Crystal record: MoTa2Nb4 (C2/m)

This crystal was derived from TiTa2W4 (C2/m; itself made from W by substitution) by replacing W by Nb, then replacing Ti by Mo.

Method
VASP relaxed the cell in r2SCAN, with PBE PAW potentials (Nb_sv, Mo_sv, Ta_pv), a 450 eV cutoff, Gaussian smearing of 0.1 eV. A copy was also relaxed with PBEsol (GPAW) and the machine-learned potential PET-OMat-S.

Computing times, on virtual CPUs of a shared Intel Xeon server
Method | k-points | One run
r2SCAN (VASP) | 13×13×6 | not given
r2SCAN (GPAW) | 13×13×6 | 11 min on 8 CPUs
PBEsol (GPAW) | 13×13×6 | 4.6 min on 8 CPUs
PET-OMat-S | n/a | under 1 s on 1 CPU
One run is the wall time to compute the 7-atom cell from scratch, at fixed geometry with those k-points, plus any analysis of its bands, orbitals and charges, which differs between methods.

The density of states is a broadened average over interpolated bands, and can be 20% or more from the value at the Fermi level itself.

Structure
The crystal is monoclinic (C2/m). Its primitive cell in extended XYZ format, in Å:
7
Lattice="5.1731 -1.6353 -0.0447 5.1731 1.6353 -0.0447 -1.1003 0 7.3083" pbc="T T T"
Mo -0.55 0 3.654
Ta 6.608 0 4.614
Ta 2.638 0 2.605
Nb 5.638 0 1.576
Nb 8.78 0 0.392
Nb 0.466 0 6.826
Nb 3.608 0 5.643

Properties
Method | Formation energy (eV/atom) | Volume per atom (Å³) | Bulk modulus (GPa) | Density of states at E_F (states/eV per atom)
r2SCAN | −0.056 | 17.64 | n/a | 1.10
PBEsol | −0.053 | 17.17 | n/a | 1.14
PET-OMat-S | −0.044 | 17.89 | 184 | n/a

It has no band gap in r2SCAN, and the states at the Fermi level are mainly Nb d and Ta d.

Stability
At 0 K, PET-OMat-S finds no imaginary vibration in a supercell of 56 atoms.